Relaxed structures: MgMoN2

In MgMoN2, every Mg atom was replaced by Ca or Zn. Each began in the structure of MgMoN2, and the atoms and the lattice relaxed within its symmetry.

CaMoN2 (P63/mmc), relaxed in PBEsol+U (VASP):
{"group": "P6_3/mmc", "cell": {"a": 3.004, "c": 11.31}, "sites": [["Ca", "2a", 0, 0, 0], ["Mo", "2c", "1/3", "2/3", 0.25], ["N", "4f", "1/3", "2/3", 0.6404]]}

ZnMoN2 (P63/mmc), relaxed in PBEsol+U (VASP):
{"group": "P6_3/mmc", "cell": {"a": 2.867, "c": 10.372}, "sites": [["Mo", "2c", "1/3", "2/3", 0.25], ["N", "4f", "1/3", "2/3", 0.6252], ["Zn", "2a", 0, 0, 0]]}
